Relaxed structures from a DFT study of interstitial Ru in AlAs (F-43m)

They can include metastable forms and reference structures, such as a clean host or a free molecule. Learned potentials proposed many of the starting structures, and made any amorphous part.

A periodic cell (Al27As27Ru, charge +2), relaxed in r2SCAN:
55
Lattice="-8.5181 0 8.5181 0 8.5181 8.5181 -8.5181 8.5181 0" pbc="T T T"
Al -2.81 2.805 0.013
Al -5.705 5.699 0.013
Al -8.511 8.517 0.009
Al -8.508 5.698 2.816
Al -11.32 8.509 2.825
Al -5.697 8.506 2.824
Al -8.506 11.316 2.832
Al -5.662 2.829 2.858
Al -2.836 5.653 2.863
As -4.246 4.238 4.274
As -7.082 7.079 4.275
As -9.925 9.923 4.285
Al -8.509 2.805 5.711
Al -5.657 5.653 5.684
Al -14.214 8.51 5.719
Al -8.507 8.49 5.673
Al -2.801 8.508 5.719
Al -11.349 11.343 5.689
Al -8.507 14.216 5.728
Al -11.28 5.732 5.759
Al -5.75 11.26 5.771
As -7.08 4.245 7.106
As -9.892 7.101 7.147
As -4.249 7.08 7.107
As -12.754 9.922 7.113
As -7.12 9.873 7.148
As -9.924 12.752 7.114
Al -8.507 5.623 8.532
Al -11.367 8.491 8.533
Al -5.643 8.492 8.534
Al -14.207 11.316 8.532
Al -8.506 11.346 8.533
Al -11.31 14.215 8.531
As -7.121 7.103 9.916
As -15.615 9.921 9.941
As -9.89 9.873 9.918
As -9.916 15.626 9.939
As -9.932 4.245 9.96
As -12.765 7.079 9.958
As -4.257 9.927 9.951
As -12.744 12.754 9.988
As -7.089 12.754 9.95
Al -5.734 5.733 11.304
Al -11.268 11.26 11.288
Al -8.504 8.491 11.394
As -9.931 7.08 12.789
As -7.088 9.927 12.781
As -12.767 9.97 12.789
As -15.567 12.755 12.812
Ru -12.772 12.783 12.785
As -9.97 12.758 12.767
As -12.764 15.571 12.793
As -9.922 9.928 15.636
As -12.79 12.758 15.587
As -15.618 15.626 15.641

A periodic cell (Al27As27Ru, charge +4, net moment 2 μB), relaxed in r2SCAN:
55
Lattice="-8.5181 0 8.5181 0 8.5181 8.5181 -8.5181 8.5181 0" pbc="T T T"
Al -0.117 0.15 0.094
Al -2.78 2.829 0.068
Al -5.675 5.671 0.164
Al -2.745 0.149 2.728
Al -0.082 2.791 2.758
Al -5.672 2.838 2.881
Al -8.487 5.683 2.872
Al -2.861 5.67 2.874
Al -5.679 8.489 2.87
As -4.268 4.256 4.272
As -7.089 7.091 4.273
As -9.921 9.944 4.313
Al -5.694 0.052 5.671
Al -8.485 2.843 5.691
Al -2.875 2.845 5.676
Al -11.202 5.669 5.687
Al -5.679 5.672 5.682
Al -0.146 5.697 5.676
Al -8.49 8.489 5.684
Al -2.869 8.501 5.685
Al -5.671 11.231 5.688
As -7.091 4.259 7.093
As -9.918 7.113 7.126
As -4.272 7.096 7.091
As -12.775 9.905 7.106
As -7.117 9.926 7.117
As -9.956 12.746 7.123
Al -5.689 2.845 8.486
Al -8.494 5.669 8.501
Al -2.868 5.692 8.491
Al -11.346 8.518 8.534
Al -5.675 8.502 8.494
Al -8.523 11.343 8.531
As -9.936 4.307 9.947
As -7.124 7.127 9.918
As -9.947 9.944 9.934
As -4.3 9.962 9.915
As -12.759 12.746 9.92
As -9.935 15.572 9.942
As -12.751 7.113 9.963
As -15.571 9.941 9.956
As -7.118 12.733 9.973
Al -5.685 5.698 11.21
Al -8.541 8.529 11.339
Al -11.35 11.346 11.354
As -12.67 15.543 12.72
As -9.958 7.127 12.758
As -12.763 9.925 12.758
As -7.115 9.91 12.768
As -9.907 12.736 12.757
As -15.594 12.758 12.808
Ru -14.228 14.33 14.169
As -9.969 9.964 15.575
As -12.806 12.769 15.588
As -15.676 15.542 15.733

A periodic cell (Al27As27Ru, charge +4, net moment 4 μB), relaxed in r2SCAN:
55
Lattice="-8.5181 0 8.5181 0 8.5181 8.5181 -8.5181 8.5181 0" pbc="T T T"
Al -0.108 0.134 0.11
Al -2.78 2.788 0.086
Al -5.697 5.707 0.135
Al -2.756 0.136 2.755
Al -0.085 2.792 2.781
Al -5.683 2.87 2.867
Al -8.507 5.694 2.877
Al -2.87 5.677 2.871
Al -5.695 8.495 2.878
As -4.275 4.264 4.276
As -7.102 7.089 4.285
As -9.934 9.945 4.316
Al -5.691 0.162 5.69
Al -8.516 2.868 5.702
Al -2.866 2.871 5.684
Al -11.249 5.707 5.687
Al -5.691 5.673 5.695
Al -0.134 5.704 5.697
Al -8.508 8.497 5.691
Al -2.874 8.494 5.695
Al -5.692 11.223 5.691
As -7.11 4.263 7.111
As -9.939 7.122 7.139
As -4.28 7.089 7.104
As -7.13 9.922 7.134
As -12.763 9.959 7.139
As -9.958 12.763 7.131
Al -5.701 2.869 8.519
Al -8.515 5.678 8.515
Al -2.873 5.694 8.511
Al -5.686 8.497 8.51
Al -8.533 11.359 8.537
Al -11.353 8.541 8.55
As -7.138 7.124 9.938
As -4.312 9.947 9.934
As -12.772 12.761 9.944
As -9.952 4.292 9.951
As -12.763 7.121 9.964
As -15.588 9.944 9.971
As -9.95 9.962 9.95
As -7.126 12.765 9.959
As -9.948 15.58 9.953
Al -5.686 5.707 11.246
Al -8.548 8.542 11.353
Al -11.364 11.358 11.369
As -9.961 7.122 12.762
As -12.768 9.92 12.77
As -7.138 9.96 12.762
As -15.624 12.744 12.794
As -9.941 12.765 12.775
As -12.757 15.648 12.758
Ru -14.207 14.252 14.211
As -9.967 9.944 15.588
As -12.791 12.745 15.627
As -15.661 15.648 15.66

A periodic cell (Al27As27Ru, net moment 2 μB), relaxed in r2SCAN:
55
Lattice="-8.5181 0 8.5181 0 8.5181 8.5181 -8.5181 8.5181 0" pbc="T T T"
Al -2.833 0.005 2.836
Al -2.839 5.674 2.843
Al -5.686 8.512 2.835
Al -8.518 11.348 2.841
As -4.259 4.256 4.262
As -7.099 7.095 4.26
As -9.935 9.935 4.267
Al -5.684 0.005 5.687
Al -11.328 5.713 5.713
Al -5.679 5.674 5.68
Al -8.516 8.509 5.675
Al -2.834 8.511 5.686
Al -5.712 11.319 5.717
Al -11.355 11.354 5.683
Al -8.516 14.2 5.692
As -7.097 4.254 7.098
As -9.921 7.105 7.118
As -4.257 7.094 7.099
As -12.771 9.935 7.102
As -7.108 9.917 7.114
As -9.934 12.773 7.103
Al -8.519 0.007 8.519
Al -8.517 5.659 8.522
Al -11.365 8.508 8.522
Al -5.668 8.508 8.521
Al -14.198 11.347 8.518
Al -2.838 11.349 8.523
Al -8.517 11.355 8.521
Al -11.346 14.2 8.52
Al -5.691 14.203 8.52
As -9.939 4.254 9.944
As -12.778 7.095 9.941
As -7.113 7.106 9.925
As -15.617 9.939 9.939
As -9.925 9.917 9.93
As -4.264 9.937 9.94
As -12.776 12.782 9.916
As -7.102 12.775 9.937
As -9.935 15.627 9.935
Al -5.707 5.711 11.329
Al -11.324 11.319 11.324
Al -8.52 14.202 11.348
Al -8.518 8.508 11.37
Al -5.681 11.355 11.359
As -9.937 7.094 12.782
As -12.778 9.915 12.778
As -7.1 9.936 12.776
As -15.636 12.782 12.781
Ru -12.779 12.793 12.777
As -9.919 12.784 12.776
As -12.777 15.646 12.779
Al -8.518 11.35 14.199
As -9.939 9.94 15.617
As -12.78 12.783 15.642
As -15.621 15.628 15.622

A periodic cell (Al27As27Ru, charge -2), relaxed in r2SCAN:
55
Lattice="-8.5181 0 8.5181 0 8.5181 8.5181 -8.5181 8.5181 0" pbc="T T T"
Al -0.015 0.004 0.015
Al -2.793 2.778 0.026
Al -11.313 8.519 2.803
Al -8.536 11.29 2.802
As -4.239 4.24 4.248
As -7.085 7.086 4.248
As -9.923 9.91 4.254
Al -5.664 5.659 5.67
Al -8.501 8.502 5.695
Al -11.332 11.338 5.682
As -7.091 4.243 7.093
As -9.951 7.063 7.064
As -4.245 7.09 7.088
As -12.771 9.919 7.088
As -7.064 9.96 7.065
As -9.901 12.778 7.083
Al -8.512 5.679 8.517
Al -11.344 8.489 8.503
Al -5.689 8.508 8.506
Al -14.175 11.345 8.523
Al -8.501 11.336 8.505
Al -11.345 14.168 8.51
As -9.922 4.229 9.931
As -12.78 7.068 9.907
As -15.602 9.913 9.929
As -9.923 9.914 9.929
As -4.244 9.913 9.93
As -7.075 12.775 9.904
As -9.922 15.595 9.928
As -7.064 7.069 9.952
As -12.774 12.782 9.956
Al -11.335 5.674 11.343
Al -14.16 8.503 11.35
Al -11.346 11.34 11.348
Al -5.674 11.338 11.34
Al -8.504 14.162 11.347
Al -8.498 8.491 11.354
Al -14.169 14.173 11.483
As -15.733 12.724 12.649
As -12.719 15.74 12.7
As -9.905 7.072 12.79
As -7.081 9.92 12.778
As -12.789 9.962 12.782
As -9.957 12.786 12.775
Al -11.352 8.512 14.162
Al -8.522 11.348 14.174
Al -14.186 11.513 14.18
Ru -14.16 14.102 14.173
Al -16.904 14.177 14.202
Al -11.493 14.175 14.171
Al -14.187 16.955 14.195
As -9.927 9.917 15.605
As -12.658 12.703 15.728
As -15.663 15.713 15.67
Al -14.191 14.172 16.904

A periodic cell (Al27As27Ru, charge -1, net moment 1 μB), relaxed in r2SCAN with forces of up to 0.15 eV/Å left:
55
Lattice="-8.5181 0 8.5181 0 8.5181 8.5181 -8.5181 8.5181 0" pbc="T T T"
Al -2.717 0.096 2.718
Al -2.837 5.666 2.835
Al -5.669 8.507 2.837
As -4.249 4.229 4.25
As -9.885 9.959 4.245
As -7.091 7.085 4.253
Al -5.664 5.658 5.669
Al -8.521 8.488 5.682
Al -2.839 8.505 5.671
Al -11.356 11.317 5.679
Al -8.538 14.183 5.701
As -7.081 4.241 7.09
As -9.964 7.048 7.058
As -4.25 7.083 7.099
As -12.789 9.882 7.072
As -7.088 9.91 7.091
As -9.953 12.74 7.118
Al -8.514 0.03 8.51
Al -11.315 2.841 8.502
Al -8.495 5.689 8.503
Al -11.346 8.487 8.495
Al -5.68 8.487 8.528
Al -14.161 11.338 8.506
Al -8.512 11.317 8.522
Al -11.36 14.171 8.53
Al -5.704 14.195 8.526
As -9.926 4.268 9.918
As -12.774 7.09 9.934
As -15.598 9.938 9.928
As -9.922 9.892 9.938
As -4.242 9.961 9.887
As -9.893 15.602 9.898
As -7.047 7.04 9.973
As -7.111 12.746 9.955
As -12.773 12.764 9.962
Al -8.51 2.843 11.309
Al -11.339 11.33 11.349
Al -8.48 8.482 11.358
Al -5.679 11.317 11.361
Al -8.524 14.172 11.366
Al -14.1 14.191 11.489
As -12.612 15.801 12.61
As -9.937 7.09 12.773
As -12.775 9.933 12.775
As -7.063 9.88 12.803
As -15.715 12.729 12.801
As -9.953 12.767 12.783
Ru -14.042 14.234 14.061
Al -11.474 14.209 14.105
Al -8.497 11.34 14.169
Al -14.188 11.372 14.179
Al -14.15 16.876 14.17
As -9.93 9.94 15.595
As -12.814 12.727 15.708
As -15.689 15.61 15.672

A periodic cell (Al27As27Ru, charge +1, net moment 1 μB), relaxed in r2SCAN:
55
Lattice="-8.5181 0 8.5181 0 8.5181 8.5181 -8.5181 8.5181 0" pbc="T T T"
Al -8.508 8.518 0.011
Al -2.807 0.068 2.833
Al -5.677 2.85 2.848
Al -2.815 5.635 2.848
Al -5.687 8.425 2.834
As -4.247 4.245 4.275
As -7.115 7.041 4.276
As -9.899 9.963 4.287
Al -5.69 0.068 5.712
Al -5.68 5.636 5.699
Al -11.344 5.782 5.706
Al -2.808 8.426 5.711
Al -8.508 8.493 5.673
Al -5.684 11.212 5.721
Al -11.335 11.367 5.7
As -7.104 4.228 7.118
As -4.255 7.042 7.131
As -9.91 7.102 7.129
As -7.105 9.88 7.134
As -12.75 9.96 7.133
As -9.907 12.772 7.125
Al -8.507 5.647 8.532
Al -11.366 8.492 8.53
Al -5.644 8.492 8.535
Al -8.505 11.335 8.533
Al -5.694 14.194 8.5
Al -14.201 11.334 8.561
Al -11.32 14.193 8.564
As -9.91 4.226 9.945
As -12.756 7.042 9.933
As -7.105 7.104 9.933
As -9.906 9.88 9.931
As -4.264 9.963 9.931
As -7.106 12.772 9.94
As -15.59 9.894 9.959
As -12.749 12.754 10.007
As -9.937 15.649 9.951
Al -11.33 11.213 11.341
Al -8.556 14.196 11.34
Al -5.673 5.78 11.354
Al -8.505 8.493 11.392
Al -16.978 11.333 11.358
As -9.9 7.04 12.788
As -12.767 9.812 12.79
As -7.116 9.965 12.777
As -15.529 12.752 12.812
Ru -12.77 12.783 12.786
As -10.006 12.757 12.767
As -12.769 15.726 12.788
Al -8.555 11.337 14.221
Al -16.977 14.193 14.239
As -9.943 9.898 15.619
As -12.785 12.757 15.571
As -15.597 15.647 15.628
Al -11.332 11.337 17.019

A periodic cell (Al27As27Ru, charge +3, net moment 1 μB), relaxed in r2SCAN:
55
Lattice="-8.5181 0 8.5181 0 8.5181 8.5181 -8.5181 8.5181 0" pbc="T T T"
Al -2.824 2.843 0.017
Al -5.681 5.637 0.099
Al -2.752 0.192 2.742
Al -5.68 8.464 2.849
Al -5.683 2.86 2.864
Al -8.508 5.686 2.858
Al -2.856 5.668 2.852
As -4.267 4.266 4.265
As -7.098 7.084 4.267
As -9.898 9.976 4.319
Al -5.715 0.09 5.654
Al -8.497 2.859 5.68
Al -2.864 2.865 5.681
Al -11.264 5.638 5.689
Al -5.679 5.675 5.683
Al -0.072 5.679 5.675
Al -8.515 8.464 5.686
Al -2.831 8.46 5.687
Al -5.651 11.111 5.717
As -7.096 4.265 7.096
As -9.947 7.084 7.116
As -4.259 7.083 7.102
As -12.783 9.926 7.095
As -7.128 9.854 7.149
As -9.94 12.757 7.128
Al -5.675 2.866 8.496
Al -8.506 5.669 8.509
Al -2.845 5.696 8.515
Al -11.368 8.506 8.514
Al -5.672 8.459 8.533
Al -8.523 11.324 8.528
Al -8.612 0.19 8.607
As -9.948 4.283 9.93
As -12.77 7.085 9.931
As -9.961 9.927 9.923
As -4.31 9.978 9.906
As -12.753 12.761 9.943
As -9.932 15.621 9.944
As -7.118 7.086 9.956
As -15.558 9.975 9.977
As -7.134 12.745 9.959
Al -8.563 2.841 11.309
Al -5.685 5.679 11.297
Al -8.543 8.52 11.337
Al -11.356 11.326 11.361
As -7.128 9.938 12.75
As -12.608 15.595 12.694
As -9.928 7.086 12.758
As -12.738 9.857 12.753
As -9.923 12.744 12.75
As -15.5 12.692 12.905
Ru -14.266 14.539 14.114
As -12.868 12.756 15.534
As -9.971 9.974 15.568
As -15.703 15.591 15.772

A periodic cell (Al27As27Ru, charge +3, net moment 3 μB), relaxed in r2SCAN:
55
Lattice="-8.5181 0 8.5181 0 8.5181 8.5181 -8.5181 8.5181 0" pbc="T T T"
Al -2.815 2.842 0.029
Al -0.099 0.176 0.1
Al -5.683 5.66 0.097
Al -2.741 0.178 2.742
Al -5.68 2.85 2.861
Al -8.504 5.683 2.859
Al -2.856 5.665 2.855
Al -5.684 8.475 2.853
As -4.266 4.254 4.266
As -7.096 7.082 4.269
As -9.9 9.968 4.306
Al -5.681 0.102 5.683
Al -8.503 2.851 5.682
Al -2.856 2.856 5.679
Al -11.268 5.662 5.681
Al -5.681 5.665 5.682
Al -0.085 5.673 5.691
Al -8.511 8.476 5.682
Al -2.845 8.467 5.683
Al -5.675 11.159 5.688
As -7.097 4.255 7.096
As -9.941 7.091 7.114
As -4.263 7.076 7.098
As -12.765 9.93 7.115
As -7.123 9.873 7.134
As -9.946 12.744 7.13
Al -5.682 2.856 8.505
Al -8.507 5.666 8.506
Al -2.85 5.686 8.51
Al -11.354 8.506 8.528
Al -5.676 8.467 8.517
Al -8.521 11.322 8.528
As -9.945 4.284 9.934
As -12.769 7.091 9.942
As -7.113 7.086 9.944
As -9.944 9.922 9.938
As -4.304 9.966 9.902
As -12.75 12.746 9.932
As -9.935 15.601 9.943
As -15.574 9.967 9.977
As -7.125 12.745 9.955
Al -8.555 2.846 11.321
Al -5.668 5.673 11.276
Al -8.531 8.507 11.348
Al -11.354 11.324 11.359
As -12.647 15.628 12.671
As -9.936 7.085 12.765
As -12.749 9.873 12.755
As -7.116 9.925 12.764
As -9.928 12.747 12.755
As -15.547 12.716 12.85
Ru -14.231 14.516 14.159
As -12.857 12.748 15.543
As -9.978 9.964 15.574
As -15.723 15.623 15.749

A periodic cell (Al27As27Ru, charge -1, net moment 1 μB), relaxed in r2SCAN:
55
Lattice="-8.5181 0 8.5181 0 8.5181 8.5181 -8.5181 8.5181 0" pbc="T T T"
Al -2.834 2.832 0.028
Al -5.655 2.841 2.849
Al -8.521 5.678 2.841
Al -2.813 5.662 2.854
Al -5.677 8.472 2.866
Al -8.511 11.341 2.85
As -4.253 4.265 4.285
As -7.096 7.063 4.291
As -9.928 9.922 4.271
Al -8.519 2.848 5.675
Al -11.355 5.673 5.686
Al -8.504 8.503 5.702
Al -11.347 11.344 5.684
Al -5.7 11.346 5.692
Al -8.524 14.178 5.669
Al -5.66 5.691 5.769
As -4.147 7.187 6.947
As -7.069 4.157 7.113
As -9.902 7.054 7.112
As -12.748 9.869 7.075
As -7.08 9.908 7.137
As -9.968 12.797 7.113
Al -8.408 5.689 8.54
Al -2.95 5.721 8.507
Al -5.672 8.413 8.545
Al -11.33 8.47 8.519
Al -14.2 11.223 8.511
Al -8.524 11.363 8.501
Al -5.675 14.181 8.523
Al -8.537 16.992 8.523
Ru -5.663 5.922 8.56
As -9.906 4.257 9.935
As -12.764 7.076 9.95
As -4.272 9.915 9.934
As -9.968 9.967 9.923
As -12.813 12.666 9.903
As -7.099 12.77 9.945
As -9.967 15.588 9.936
As -15.637 9.87 9.964
As -7.252 7.172 10.091
Al -5.689 5.707 11.263
Al -8.573 8.632 11.412
Al -11.365 11.368 11.358
Al -11.361 17.026 11.361
As -9.931 7.12 12.783
As -12.792 9.96 12.757
As -7.079 9.961 12.806
As -15.599 12.78 12.76
As -9.942 12.772 12.776
As -12.777 15.579 12.755
Al -11.301 8.618 14.148
Al -14.191 16.99 14.176
As -9.909 9.96 15.634
As -12.772 12.762 15.623
As -15.618 15.597 15.613

A periodic cell (Al27As27Ru, charge -2), relaxed in r2SCAN:
55
Lattice="-8.5181 0 8.5181 0 8.5181 8.5181 -8.5181 8.5181 0" pbc="T T T"
Al -2.807 5.562 2.771
As -4.216 4.193 4.227
As -7.06 7.052 4.229
As -9.904 9.893 4.232
Al -8.465 2.863 5.608
Al -5.634 5.628 5.656
Al -14.132 8.526 5.674
Al -8.488 8.47 5.662
Al -11.317 11.312 5.681
Al -8.526 14.124 5.71
As -7.05 4.226 7.089
As -4.209 7.045 7.076
As -9.923 7.064 7.086
As -12.76 9.947 7.102
As -7.065 9.896 7.085
As -9.939 12.749 7.113
Al -8.466 5.653 8.496
Al -5.644 8.447 8.486
Al -16.943 8.452 8.518
Al -11.349 8.5 8.504
Al -8.509 11.315 8.502
Al -5.594 14.073 8.509
Al -14.073 11.413 8.573
Al -11.402 14.077 8.568
As -9.879 4.176 9.874
As -12.74 7.023 9.917
As -7.095 7.104 9.882
As -15.553 9.93 9.909
As -9.955 9.947 9.918
As -4.172 9.87 9.863
As -7.046 12.707 9.921
As -9.903 15.56 9.886
As -12.896 12.913 10.045
Al -11.424 11.418 11.229
Al -14.156 8.475 11.321
Al -8.527 8.52 11.291
Al -16.979 11.306 11.343
Al -5.579 11.289 11.288
Al -8.486 14.146 11.32
Al -11.303 16.966 11.324
Al -6.524 6.493 12.213
As -10.084 7.083 12.613
As -12.755 9.937 12.719
As -7.064 10.055 12.673
As -9.942 12.754 12.722
As -15.648 12.695 12.813
As -12.713 15.632 12.768
Ru -7.953 7.873 13.666
Al -11.369 8.464 14.113
Al -11.338 14.179 14.147
Al -14.183 11.311 14.153
As -9.832 9.839 15.511
As -12.707 12.696 15.566
As -15.437 15.577 15.777
Al -11.258 11.26 16.944

A periodic cell (Al64As64Ru, charge +2), relaxed in r2SCAN:
129
Lattice="-11.3574 0 11.3574 0 11.3574 11.3574 -11.3574 11.3574 0" pbc="T T T"
Al -0.019 0.024 0.016
Al -2.824 2.829 0.016
Al -2.824 0.024 2.821
Al -5.672 2.847 2.841
Al -0.019 2.828 2.821
Al -8.514 5.688 2.844
Al -2.845 5.673 2.843
Al -11.357 8.532 2.84
Al -5.684 8.517 2.843
Al -8.53 11.359 2.843
As -4.267 4.269 4.266
As -7.099 7.104 4.26
As -9.934 9.935 4.264
As -12.778 12.784 4.262
Al -8.515 2.849 5.682
Al -2.843 2.846 5.67
Al -11.354 5.688 5.683
Al -5.684 5.687 5.683
Al -8.514 8.517 5.683
Al -2.845 8.518 5.682
Al -11.355 11.359 5.667
Al -5.685 11.357 5.683
As -7.099 4.265 7.097
As -9.938 7.104 7.098
As -4.26 7.104 7.097
As -12.783 9.935 7.096
As -7.099 9.941 7.098
As -15.625 12.777 7.1
As -9.93 12.787 7.095
As -12.772 15.629 7.099
Al -11.356 2.847 8.525
Al -5.684 2.849 8.513
Al -8.514 5.687 8.512
Al -2.845 5.687 8.512
Al -11.354 8.517 8.513
Al -5.684 8.516 8.513
Al -14.181 11.376 8.506
Al -8.513 11.357 8.512
Al -2.844 11.359 8.528
Al -11.375 14.181 8.505
Al -16.962 8.598 8.593
Al -8.601 16.958 8.599
As -9.932 4.269 9.93
As -12.782 7.102 9.929
As -7.1 7.104 9.936
As -9.933 9.938 9.93
As -4.265 9.935 9.931
As -18.455 12.777 9.93
As -12.778 12.781 9.943
As -7.097 12.787 9.928
As -15.622 15.626 9.932
As -12.771 18.459 9.929
As -15.574 9.979 9.98
As -9.982 15.571 9.982
Al -11.351 11.352 11.349
Al -14.205 14.206 11.349
Al -8.527 2.847 11.354
Al -11.354 5.673 11.352
Al -5.684 5.687 11.351
Al -14.179 8.505 11.375
Al -8.515 8.518 11.352
Al -2.842 8.531 11.355
Al -17.048 11.376 11.374
Al -5.669 11.359 11.352
Al -8.505 14.18 11.375
Al -11.375 17.048 11.373
As -12.779 4.27 12.776
As -15.626 7.102 12.773
As -9.931 7.101 12.78
As -18.459 9.935 12.772
As -12.778 9.947 12.777
As -7.098 9.935 12.78
As -21.293 12.784 12.777
As -15.611 12.781 12.776
As -9.945 12.78 12.777
As -4.264 12.784 12.775
As -18.455 15.629 12.782
As -12.778 15.613 12.776
As -7.1 15.63 12.771
As -15.625 18.459 12.783
As -9.931 18.46 12.769
As -12.778 21.299 12.776
Al -8.543 5.659 14.204
Al -11.376 8.505 14.178
Al -5.652 8.552 14.204
Al -14.205 11.352 14.203
Al -8.507 11.376 14.179
Al -17.05 14.181 14.179
Al -11.351 14.207 14.204
Al -14.181 17.048 14.179
As -12.774 7.101 15.624
As -15.624 9.938 15.622
As -9.981 9.979 15.573
As -18.46 12.788 15.625
As -12.777 12.78 15.609
As -7.101 12.777 15.623
As -21.315 15.608 15.596
As -15.572 15.571 15.572
As -9.934 15.628 15.62
As -12.785 18.46 15.623
As -15.602 21.322 15.599
As -18.447 18.456 15.666
Al -11.35 5.659 17.011
Al -8.594 8.598 16.96
Al -11.375 11.376 17.047
Al -5.655 11.356 17.01
Al -19.904 14.213 17.008
Al -14.179 14.18 17.049
Al -16.955 16.958 16.953
Al -14.207 19.91 17.007
As -15.67 18.457 18.446
As -12.774 9.935 18.456
As -15.626 12.787 18.457
As -9.932 12.777 18.453
As -12.784 15.63 18.454
As -18.457 15.676 18.455
As -21.245 18.456 18.465
Ru -18.459 18.47 18.453
As -18.456 21.251 18.456
Al -11.35 8.552 19.903
Al -8.544 11.357 19.9
Al -17.01 14.212 19.902
Al -14.206 17.018 19.899
As -18.466 18.457 21.242
As -12.779 12.784 21.29
As -15.6 15.609 21.312
As -21.313 21.322 21.31
Al -17.013 17.018 22.706
Al -19.905 19.91 22.705

A periodic cell (Al64As64Ru, net moment 2 μB), relaxed in r2SCAN:
129
Lattice="-11.3574 0 11.3574 0 11.3574 11.3574 -11.3574 11.3574 0" pbc="T T T"
Al -0.002 0.005 0.001
Al -2.839 2.841 0
Al -5.673 5.674 0.001
Al -8.524 8.525 0
Al -2.838 0.005 2.837
Al -5.679 2.842 2.839
Al -0.001 2.841 2.839
Al -8.519 5.679 2.838
Al -2.84 5.678 2.841
Al -11.358 8.518 2.839
Al -5.679 8.518 2.84
Al -8.518 11.358 2.84
As -4.258 4.259 4.259
As -7.099 7.099 4.259
As -9.94 9.94 4.258
As -12.776 12.78 4.259
Al -5.673 0.002 5.673
Al -8.518 2.84 5.679
Al -2.838 2.841 5.68
Al -11.359 5.68 5.678
Al -5.678 5.678 5.679
Al 0.001 5.674 5.673
Al -14.198 8.525 5.673
Al -8.519 8.519 5.678
Al -2.838 8.517 5.68
Al -11.357 11.358 5.679
Al -5.678 11.356 5.679
Al -8.524 14.195 5.673
As -7.098 4.26 7.099
As -9.938 7.099 7.098
As -4.258 7.099 7.1
As -12.776 9.94 7.097
As -7.098 9.938 7.099
As -15.616 12.781 7.096
As -9.938 12.777 7.098
As -12.775 15.618 7.098
Al -8.524 0.002 8.524
Al -11.359 2.842 8.518
Al -5.678 2.84 8.519
Al -14.197 5.674 8.524
Al -8.519 5.678 8.519
Al -11.358 8.518 8.517
Al -5.677 8.518 8.519
Al -14.193 11.362 8.513
Al -8.518 11.356 8.518
Al -2.84 11.357 8.519
Al -11.362 14.19 8.514
Al -5.673 14.195 8.524
Al -14.195 17.036 8.519
Al -17.001 8.556 8.554
Al -8.553 17 8.554
As -9.938 4.259 9.938
As -12.775 7.098 9.937
As -7.097 7.099 9.938
As -9.939 9.938 9.938
As -4.257 9.939 9.939
As -18.458 12.781 9.938
As -12.777 12.776 9.937
As -7.098 12.776 9.938
As -15.615 15.618 9.939
As -12.775 18.458 9.939
As -15.596 9.956 9.959
As -9.954 15.597 9.956
Al -8.517 2.841 11.358
Al -11.357 5.678 11.356
Al -14.191 8.51 11.363
Al -8.517 8.517 11.358
Al -2.838 8.518 11.358
Al -17.041 11.362 11.362
Al -11.358 11.355 11.359
Al -5.678 11.358 11.357
Al -14.196 14.194 11.358
Al -8.513 14.19 11.364
Al -17.035 17.036 11.359
Al -11.361 17.038 11.362
As -12.777 4.261 12.777
As -15.617 7.097 12.78
As -9.937 7.097 12.774
As -18.457 9.94 12.779
As -12.776 9.934 12.778
As -7.096 9.94 12.775
As -21.295 12.78 12.778
As -15.618 12.776 12.778
As -9.936 12.776 12.778
As -4.259 12.781 12.776
As -18.457 15.618 12.778
As -12.777 15.617 12.778
As -7.098 15.619 12.777
As -15.615 18.459 12.778
As -9.939 18.459 12.777
As -12.777 21.299 12.777
Al -8.524 5.674 14.197
Al -11.361 8.51 14.192
Al -5.673 8.525 14.197
Al -14.196 11.355 14.196
Al -8.511 11.362 14.193
Al -17.041 14.191 14.192
Al -11.357 14.194 14.197
Al -14.192 17.039 14.193
As -12.779 7.097 15.617
As -15.615 9.938 15.616
As -9.958 9.957 15.596
As -18.456 12.777 15.617
As -12.776 12.776 15.618
As -7.096 12.781 15.616
As -21.296 15.616 15.615
As -15.599 15.597 15.6
As -9.939 15.618 15.615
As -18.456 18.459 15.595
As -12.779 18.459 15.616
As -15.613 21.301 15.613
Al -8.553 8.556 17
Al -11.361 11.362 17.042
Al -14.191 14.19 17.041
Al -17.001 17 17
As -12.779 9.94 18.458
As -15.616 12.776 18.457
As -9.938 12.782 18.458
As -18.456 15.595 18.456
As -12.778 15.619 18.456
As -21.315 18.459 18.456
Ru -18.457 18.47 18.454
As -15.597 18.459 18.456
As -18.456 21.321 18.456
Al -11.356 8.525 19.881
As -12.779 12.781 21.295
As -15.616 15.617 21.296
As -18.456 18.459 21.316
As -21.298 21.301 21.299
